Trigonal In2Ga3Al2Sb7 from first principles

This crystal was derived from In2Ga3Al2As7 (R3m; itself made from AlAs by substitution) by replacing As by Sb.

Method
The geometry is from r2SCAN (our DFT code, 500 eV cutoff) under symmetry constraints. Single-point runs followed with the hybrid HSE06 (our DFT code).

Computing times, on virtual CPUs of a shared AMD EPYC server
Method | k-points | One run
r2SCAN (our DFT code) | 7×7×7 | 3.3 min on 4 CPUs
SCAN+rVV10 (VASP) | 7×7×7 | not given
HISS (our DFT code) | 4×4×4 | 64 s on 6 CPUs
HSE06 (our DFT code) | 4×4×4 | 61 s on 6 CPUs
One run is the wall time to compute the 14-atom cell from scratch, at fixed geometry with those k-points, plus any analysis of its bands, orbitals and charges, which differs between methods.

Spin-orbit coupling is left out of the properties listed below, though the crystal holds Sb. For the thermal conductivity, force constants were fitted to randomly displaced supercells, with k-meshes of their own, for the phonons' Boltzmann equation with three-phonon, four-phonon and isotope scattering. The crystal is perfect, ordered and at its 0 K volume, and conduction and scattering by electrons are left out. With r2SCAN or PBEsol, half of about 90 measured crystals came within a fifth and nine in ten within a factor of 2, not counting the softest and most anharmonic, for which no value is given. Where a gap was too narrow for Born charges, long-range dipole forces are left out, which in tests changed a value by up to about 10%. A random alloy can conduct several times less than an ordered one, and tens of times less if its masses differ widely. A learned potential lacks long-range dipole forces, and is typically 10 to 25% from DFT.

Properties
Method | Band gap (eV) | Formation energy (eV/atom) | Volume per atom (Å³) | Mean lattice thermal conductivity at 300 K (W/(m K))
r2SCAN | 0.10 | −0.227 | 30.81 | 12.3
HSE06 | 0.44 | n/a | n/a | n/a

The r2SCAN gap is so narrow that the bands may be crossed or inverted. PBEsol in our DFT code disagrees on the formation energy, giving −0.090 eV/atom. The hybrid HISS in our DFT code disagrees on the band gap, giving 0.69 eV.

Stability
At 0 K, r2SCAN finds no imaginary vibration at the zone centre.

Structure
The crystal is trigonal (R3m). Its primitive cell in POSCAR format:
In2Ga3Al2Sb7
1.0
-2.2155 3.8373 0
2.2155 3.8373 0
-2.2155 -1.2791 -25.3648
Al Ga Sb In
2 3 7 2
Direct
0.8571 0.2857 0.4286
0.4312 0.1376 0.7064
0.2829 0.4342 0.1513
0.5702 0.8595 0.2893
0.1443 0.7114 0.5672
0.3178 0.3645 0.0467
0.6052 0.7897 0.1845
0.8923 0.2153 0.323
0.1793 0.6414 0.4622
0.4664 0.0672 0.6009
0.7534 0.4933 0.7399
0.0354 0.9291 0.8937
0.9984 0.0032 0.0048
0.7161 0.5678 0.8516